Relaxed structures: KLiCu2Cl4

Films of KLiCu2Cl4 with (001) faces were cut to different thicknesses. Each has the bulk's composition, and bare surfaces. Indices refer to the conventional cell of the ordered crystal (I222). The in-plane lattice was held at the bulk's, and all atoms relaxed.

KLiCu2Cl4 (I222), relaxed in PBEsol (GPAW) (doubtful: two programs disagree under PBEsol):
{"group": "I222", "cell": {"a": 6.361, "b": 7.261, "c": 7.952}, "sites": [["Cl", "8k", 0.2308, 0.176, 0.3254], ["Cu", "4j", 0, 0.5, 0.1598], ["K", "2a", 0, 0, 0], ["Li", "2c", 0, 0, 0.5]]}

KLiCu2Cl4 (I222), relaxed in LDA (our DFT code):
{"group": "I222", "cell": {"a": 6.215, "b": 7.014, "c": 7.664}, "sites": [["Cl", "8k", 0.2283, 0.1803, 0.3244], ["Cu", "4j", 0, 0.5, 0.1626], ["K", "2a", 0, 0, 0], ["Li", "2c", 0, 0, 0.5]]}

The (001) surface of KLiCu2Cl4 (I222), 4.0 Å film, relaxed in HSE06 (our DFT code):
8
Lattice="6.4745 0 0 0 7.594 0 0 0 15.778" pbc="T T F"
Cu 3.237 0 6.567
Cl 1.585 1.367 6.597
Cl 4.889 6.227 6.597
Li 0 0 7.889
K 3.237 3.797 7.889
Cu 3.237 0 9.211
Cl 4.889 1.367 9.181
Cl 1.585 6.227 9.181

The (001) surface of KLiCu2Cl4 (I222), 4.0 Å film, relaxed in PBEsol (GPAW):
8
Lattice="6.3619 0 0 0 7.2573 0 0 0 15.778" pbc="T T F"
Cl 1.538 1.341 6.546
Cl 4.824 5.916 6.546
Cu 3.181 0 6.635
Li 0 0 7.889
K 3.181 3.629 7.889
Cu 3.181 0 9.143
Cl 4.824 1.341 9.232
Cl 1.538 5.916 9.232

The (001) surface of KLiCu2Cl4 (I222), 4.0 Å film, relaxed in r2SCAN (our DFT code):
8
Lattice="6.4197 0 0 0 7.3664 0 0 0 15.778" pbc="T T F"
Cu 3.21 0 6.632
Cl 1.555 1.336 6.562
Cl 4.864 6.03 6.562
Li 0 0 7.889
K 3.21 3.683 7.889
Cu 3.21 0 9.146
Cl 4.864 1.336 9.216
Cl 1.555 6.03 9.216

The (001) surface of KLiCu2Cl4 (I222), 4.0 Å film, relaxed in LDA (our DFT code):
8
Lattice="6.2148 0 0 0 7.0134 0 0 0 15.778" pbc="T T F"
Cl 1.482 1.303 6.572
Cl 4.733 5.711 6.572
Cu 3.107 0 6.668
Li 0 0 7.889
K 3.107 3.507 7.889
Cu 3.107 0 9.11
Cl 4.733 1.303 9.206
Cl 1.482 5.711 9.206

The (001) surface of KLiCu2Cl4 (I222), 8.0 Å film, relaxed in HSE06 (our DFT code):
16
Lattice="6.4745 0 0 0 7.594 0 0 0 19.7779" pbc="T T F"
Cu 3.237 0 6.391
Cl 1.616 1.388 6.434
Cl 4.859 6.206 6.434
Li 0 0 7.59
K 3.237 3.797 8.052
Cu 3.237 0 9.058
Cl 5.001 1.244 9.088
Cl 1.474 6.35 9.088
Cl 1.764 2.553 10.69
Cu 0 3.797 10.72
Cl 4.711 5.041 10.69
K 0 0 11.725
Li 3.237 3.797 12.188
Cl 4.853 2.409 13.344
Cl 1.622 5.185 13.344
Cu 0 3.797 13.387

The (001) surface of KLiCu2Cl4 (I222), 8.0 Å film, relaxed in PBEsol (GPAW):
16
Lattice="6.3619 0 0 0 7.2573 0 0 0 19.7779" pbc="T T F"
Cl 1.573 1.371 6.472
Cl 4.789 5.886 6.472
Cu 3.181 0 6.582
Li 0 0 7.679
K 3.181 3.629 8.022
Cu 3.181 0 9.105
Cl 4.92 1.253 9.187
Cl 1.442 6.004 9.187
Cl 1.739 2.375 10.591
Cl 4.623 4.882 10.591
Cu 0 3.629 10.673
K 0 0 11.756
Li 3.181 3.629 12.098
Cu 0 3.629 13.196
Cl 4.754 2.257 13.306
Cl 1.608 5 13.306

The (001) surface of KLiCu2Cl4 (I222), 8.0 Å film, relaxed in r2SCAN (our DFT code):
16
Lattice="6.4197 0 0 0 7.3664 0 0 0 19.7779" pbc="T T F"
Cl 1.584 1.359 6.489
Cl 4.836 6.007 6.489
Cu 3.21 0 6.578
Li 0 0 7.691
K 3.21 3.683 8.013
Cu 3.21 0 9.109
Cl 4.957 1.251 9.18
Cl 1.462 6.115 9.18
Cl 1.748 2.432 10.598
Cl 4.672 4.934 10.598
Cu 0 3.683 10.669
K 0 0 11.765
Li 3.21 3.683 12.086
Cu 0 3.683 13.2
Cl 4.794 2.324 13.288
Cl 1.626 5.043 13.288

The (001) surface of KLiCu2Cl4 (I222), 8.0 Å film, relaxed in LDA (our DFT code):
16
Lattice="6.2148 0 0 0 7.0134 0 0 0 19.7779" pbc="T T F"
Cl 1.506 1.321 6.618
Cl 4.708 5.692 6.618
Cu 3.107 0 6.765
Li 0 0 7.82
K 3.107 3.507 8.042
Cu 3.107 0 9.231
Cl 4.818 1.251 9.265
Cl 1.397 5.762 9.265
Cl 1.71 2.255 10.513
Cu 0 3.507 10.547
Cl 4.505 4.758 10.513
K 0 0 11.735
Li 3.107 3.507 11.958
Cu 0 3.507 13.013
Cl 4.614 2.186 13.16
Cl 1.601 4.828 13.16

The (001) surface of KLiCu2Cl4 (I222), 12.0 Å film, relaxed in HSE06 (our DFT code):
24
Lattice="6.4745 0 0 0 7.594 0 0 0 23.7777" pbc="T T F"
Cu 3.237 0 6.387
Cl 1.602 1.371 6.413
Cl 4.872 6.223 6.413
Li 0 0 7.623
K 3.237 3.797 7.917
Cu 3.237 0 9.062
Cl 4.996 1.25 9.098
Cl 1.478 6.344 9.098
Cl 1.743 2.538 10.52
Cu 0 3.797 10.538
Cl 4.732 5.056 10.52
K 0 0 11.889
Li 3.237 3.797 11.889
Cu 0 3.797 13.24
Cl 4.732 2.538 13.258
Cl 1.743 5.056 13.258
Cu 3.237 0 14.716
Cl 1.478 1.25 14.68
Cl 4.996 6.344 14.68
K 3.237 3.797 15.861
Li 0 0 16.155
Cu 3.237 0 17.391
Cl 4.872 1.371 17.365
Cl 1.602 6.223 17.365

The (001) surface of KLiCu2Cl4 (I222), 12.0 Å film, relaxed in PBEsol (GPAW):
24
Lattice="6.3619 0 0 0 7.2573 0 0 0 23.7777" pbc="T T F"
Cl 1.56 1.354 6.486
Cl 4.802 5.903 6.486
Cu 3.181 0 6.609
Li 0 0 7.737
K 3.181 3.629 7.967
Cu 3.181 0 9.132
Cl 4.911 1.265 9.224
Cl 1.451 5.992 9.224
Cl 1.712 2.35 10.508
Cl 4.65 4.908 10.508
Cu 0 3.629 10.618
K 0 0 11.889
Li 3.181 3.629 11.889
Cu 0 3.629 13.16
Cl 4.65 2.35 13.269
Cl 1.712 4.908 13.269
Cu 3.181 0 14.646
Cl 1.451 1.265 14.554
Cl 4.911 5.992 14.554
K 3.181 3.629 15.811
Li 0 0 16.04
Cu 3.181 0 17.169
Cl 4.802 1.354 17.291
Cl 1.56 5.903 17.291

The (001) surface of KLiCu2Cl4 (I222), 12.0 Å film, relaxed in r2SCAN (our DFT code):
24
Lattice="6.4197 0 0 0 7.3664 0 0 0 23.7777" pbc="T T F"
Cl 1.572 1.343 6.502
Cl 4.848 6.023 6.502
Cu 3.21 0 6.603
Li 0 0 7.743
K 3.21 3.683 7.959
Cu 3.21 0 9.138
Cl 4.952 1.258 9.215
Cl 1.468 6.108 9.215
Cl 1.727 2.415 10.521
Cl 4.692 4.951 10.521
Cu 0 3.683 10.613
K 0 0 11.889
Li 3.21 3.683 11.889
Cu 0 3.683 13.164
Cl 4.692 2.415 13.257
Cl 1.727 4.951 13.257
Cu 3.21 0 14.64
Cl 1.468 1.258 14.562
Cl 4.952 6.108 14.562
K 3.21 3.683 15.819
Li 0 0 16.034
Cu 3.21 0 17.175
Cl 4.848 1.343 17.275
Cl 1.572 6.023 17.275

The (001) surface of KLiCu2Cl4 (I222), 12.0 Å film, relaxed in LDA (our DFT code):
24
Lattice="6.2148 0 0 0 7.0134 0 0 0 23.7777" pbc="T T F"
Cl 1.497 1.309 6.711
Cl 4.717 5.705 6.711
Cu 3.107 0 6.864
Li 0 0 7.942
K 3.107 3.507 8.095
Cu 3.107 0 9.33
Cl 4.81 1.259 9.374
Cl 1.404 5.755 9.374
Cl 1.691 2.24 10.552
Cu 0 3.507 10.644
Cl 4.524 4.773 10.552
K 0 0 11.889
Li 3.107 3.507 11.889
Cu 0 3.507 13.134
Cl 4.524 2.24 13.225
Cl 1.691 4.773 13.225
Cu 3.107 0 14.447
Cl 1.404 1.259 14.404
Cl 4.81 5.755 14.404
K 3.107 3.507 15.683
Li 0 0 15.836
Cu 3.107 0 16.914
Cl 4.717 1.309 17.067
Cl 1.497 5.705 17.067

The (001) surface of KLiCu2Cl4 (I222), 16.0 Å film, relaxed in HSE06 (our DFT code):
32
Lattice="6.4745 0 0 0 7.594 0 0 0 27.7776" pbc="T T F"
Cu 3.237 0 6.373
Cl 1.603 1.372 6.4
Cl 4.871 6.222 6.4
Li 0 0 7.601
K 3.237 3.797 7.911
Cu 3.237 0 9.047
Cl 4.996 1.249 9.077
Cl 1.479 6.345 9.077
Cl 1.749 2.55 10.512
Cu 0 3.797 10.541
Cl 4.726 5.044 10.512
K 0 0 11.802
Li 3.237 3.797 11.913
Cu 0 3.797 13.243
Cl 4.733 2.538 13.271
Cl 1.742 5.056 13.271
Cu 3.237 0 14.535
Cl 1.495 1.259 14.506
Cl 4.979 6.335 14.506
Li 0 0 15.865
K 3.237 3.797 15.976
Cu 3.237 0 17.237
Cl 4.986 1.247 17.265
Cl 1.488 6.347 17.265
Cl 1.759 2.548 18.7
Cu 0 3.797 18.73
Cl 4.716 5.046 18.7
K 0 0 19.867
Li 3.237 3.797 20.176
Cl 4.841 2.425 21.377
Cu 0 3.797 21.404
Cl 1.634 5.169 21.377

The (001) surface of KLiCu2Cl4 (I222), 16.0 Å film, relaxed in PBEsol (GPAW):
32
Lattice="6.3619 0 0 0 7.2573 0 0 0 27.7776" pbc="T T F"
Cl 1.562 1.357 6.48
Cl 4.8 5.901 6.48
Cu 3.181 0 6.6
Li 0 0 7.723
K 3.181 3.629 7.974
Cu 3.181 0 9.124
Cl 4.913 1.262 9.214
Cl 1.449 5.996 9.214
Cl 1.72 2.361 10.52
Cl 4.642 4.897 10.52
Cu 0 3.629 10.634
K 0 0 11.853
Li 3.181 3.629 11.928
Cu 0 3.629 13.178
Cl 4.655 2.343 13.296
Cl 1.707 4.914 13.296
Cl 1.474 1.286 14.481
Cl 4.888 5.971 14.481
Cu 3.181 0 14.6
Li 0 0 15.849
K 3.181 3.629 15.925
Cu 3.181 0 17.143
Cl 4.901 1.268 17.258
Cl 1.461 5.989 17.258
Cl 1.732 2.367 18.563
Cl 4.63 4.89 18.563
Cu 0 3.629 18.654
K 0 0 19.804
Li 3.181 3.629 20.054
Cu 0 3.629 21.178
Cl 4.743 2.272 21.297
Cl 1.619 4.985 21.297

The (001) surface of KLiCu2Cl4 (I222), 16.0 Å film, relaxed in r2SCAN (our DFT code):
32
Lattice="6.4197 0 0 0 7.3664 0 0 0 27.7776" pbc="T T F"
Cl 1.574 1.346 6.497
Cl 4.846 6.02 6.497
Cu 3.21 0 6.596
Li 0 0 7.731
K 3.21 3.683 7.965
Cu 3.21 0 9.13
Cl 4.953 1.256 9.206
Cl 1.467 6.11 9.206
Cl 1.732 2.424 10.531
Cl 4.688 4.943 10.531
Cu 0 3.683 10.631
K 0 0 11.852
Li 3.21 3.683 11.924
Cu 0 3.683 13.184
Cl 4.697 2.41 13.283
Cl 1.722 4.956 13.283
Cl 1.487 1.273 14.495
Cl 4.932 6.094 14.495
Cu 3.21 0 14.594
Li 0 0 15.854
K 3.21 3.683 15.925
Cu 3.21 0 17.147
Cl 4.942 1.259 17.247
Cl 1.478 6.107 17.247
Cl 1.743 2.427 18.571
Cu 0 3.683 18.648
Cl 4.677 4.94 18.571
K 0 0 19.812
Li 3.21 3.683 20.047
Cu 0 3.683 21.182
Cl 4.784 2.337 21.281
Cl 1.636 5.029 21.281

The (001) surface of KLiCu2Cl4 (I222), 16.0 Å film, relaxed in LDA (our DFT code):
32
Lattice="6.2148 0 0 0 7.0134 0 0 0 27.7776" pbc="T T F"
Cl 1.498 1.31 6.792
Cl 4.716 5.703 6.792
Cu 3.107 0 6.943
Li 0 0 8.018
K 3.107 3.507 8.184
Cu 3.107 0 9.411
Cl 4.811 1.257 9.453
Cl 1.403 5.757 9.453
Cl 1.695 2.248 10.643
Cl 4.52 4.766 10.643
Cu 0 3.507 10.738
K 0 0 11.954
Li 3.107 3.507 11.998
Cu 0 3.507 13.228
Cl 4.529 2.236 13.328
Cl 1.685 4.777 13.328
Cl 1.422 1.27 14.45
Cl 4.793 5.743 14.45
Cu 3.107 0 14.549
Li 0 0 15.779
K 3.107 3.507 15.823
Cu 3.107 0 17.04
Cl 4.802 1.259 17.134
Cl 1.412 5.755 17.134
Cl 1.704 2.25 18.325
Cl 4.511 4.763 18.325
Cu 0 3.507 18.367
K 0 0 19.593
Li 3.107 3.507 19.759
Cu 0 3.507 20.835
Cl 4.606 2.196 20.985
Cl 1.609 4.817 20.985
